Relaxed structures: AlSb

In AlSb, one Al atom in 16 was replaced by V, Cr or Ir. All runs used one cell of 32 atoms, in which the atoms and the lattice relaxed.

V substituting for Al in AlSb (F-43m), 1 in 16, spin-polarized, relaxed in r2SCAN (our DFT code):
{"group": "I-43m", "cell": {"a": 12.363}, "sites": [["Al", "6b", 0, 0, 0.5], ["Al", "24g", 0.0002, 0.2504, 0.2504], ["Sb", "8c", 0.1254, 0.1254, 0.1254], ["Sb", "24g", 0.1248, 0.1248, 0.6252], ["V", "2a", 0, 0, 0]]}

V substituting for Al in AlSb (F-43m), 1 in 16, spin-polarized, relaxed in PBEsol (VASP):
{"group": "I-43m", "cell": {"a": 12.333}, "sites": [["Al", "6b", 0, 0, 0.5], ["Al", "24g", 0.0003, 0.25, 0.25], ["Sb", "8c", 0.1237, 0.1237, 0.1237], ["Sb", "24g", 0.1249, 0.1249, 0.6252], ["V", "2a", 0, 0, 0]]}

V substituting for Al in AlSb (F-43m), 1 in 16, spin-polarized, relaxed in LDA (our DFT code):
{"group": "I-43m", "cell": {"a": 12.207}, "sites": [["Al", "6b", 0, 0, 0.5], ["Al", "24g", 0.0002, 0.2499, 0.2499], ["Sb", "8c", 0.1234, 0.1234, 0.1234], ["Sb", "24g", 0.1249, 0.1249, 0.6251], ["V", "2a", 0, 0, 0]]}

V substituting for Al in AlSb (F-43m), 1 in 16, spin-polarized, relaxed in r2SCAN+rVV10 (our DFT code):
{"group": "I-43m", "cell": {"a": 12.322}, "sites": [["Al", "6b", 0, 0, 0.5], ["Al", "24g", 0.0002, 0.2503, 0.2503], ["Sb", "8c", 0.1253, 0.1253, 0.1253], ["Sb", "24g", 0.1248, 0.1248, 0.6252], ["V", "2a", 0, 0, 0]]}

V substituting for Al in AlSb (F-43m), 1 in 16, spin-polarized, relaxed in HSE06 (our DFT code):
{"group": "I-43m", "cell": {"a": 12.351}, "sites": [["Al", "6b", 0, 0, 0.5], ["Al", "24g", 0.0001, 0.2505, 0.2505], ["Sb", "8c", 0.126, 0.126, 0.126], ["Sb", "24g", 0.1247, 0.1247, 0.6251], ["V", "2a", 0, 0, 0]]}

Cr substituting for Al in AlSb (F-43m), 1 in 16, spin-polarized, relaxed in r2SCAN (our DFT code):
{"group": "I-43m", "cell": {"a": 12.358}, "sites": [["Al", "6b", 0, 0, 0.5], ["Al", "24g", 0.0005, 0.2502, 0.2502], ["Cr", "2a", 0, 0, 0], ["Sb", "8c", 0.1254, 0.1254, 0.1254], ["Sb", "24g", 0.1246, 0.1246, 0.6254]]}

Cr substituting for Al in AlSb (F-43m), 1 in 16, spin-polarized, relaxed in PBEsol (VASP):
{"group": "I-43m", "cell": {"a": 12.324}, "sites": [["Al", "6b", 0, 0, 0.5], ["Al", "24g", 0.0007, 0.2497, 0.2497], ["Cr", "2a", 0, 0, 0], ["Sb", "8c", 0.1231, 0.1231, 0.1231], ["Sb", "24g", 0.1248, 0.1248, 0.6255]]}

Cr substituting for Al in AlSb (F-43m), 1 in 16, spin-polarized, relaxed in LDA (our DFT code):
{"group": "I-43m", "cell": {"a": 12.198}, "sites": [["Al", "6b", 0, 0, 0.5], ["Al", "24g", 0.0006, 0.2496, 0.2496], ["Cr", "2a", 0, 0, 0], ["Sb", "8c", 0.1225, 0.1225, 0.1225], ["Sb", "24g", 0.1249, 0.1249, 0.6254]]}

Cr substituting for Al in AlSb (F-43m), 1 in 16, spin-polarized, relaxed in r2SCAN+rVV10 (our DFT code):
{"group": "I-43m", "cell": {"a": 12.318}, "sites": [["Al", "6b", 0, 0, 0.5], ["Al", "24g", 0.0005, 0.2502, 0.2502], ["Cr", "2a", 0, 0, 0], ["Sb", "8c", 0.1253, 0.1253, 0.1253], ["Sb", "24g", 0.1246, 0.1246, 0.6254]]}
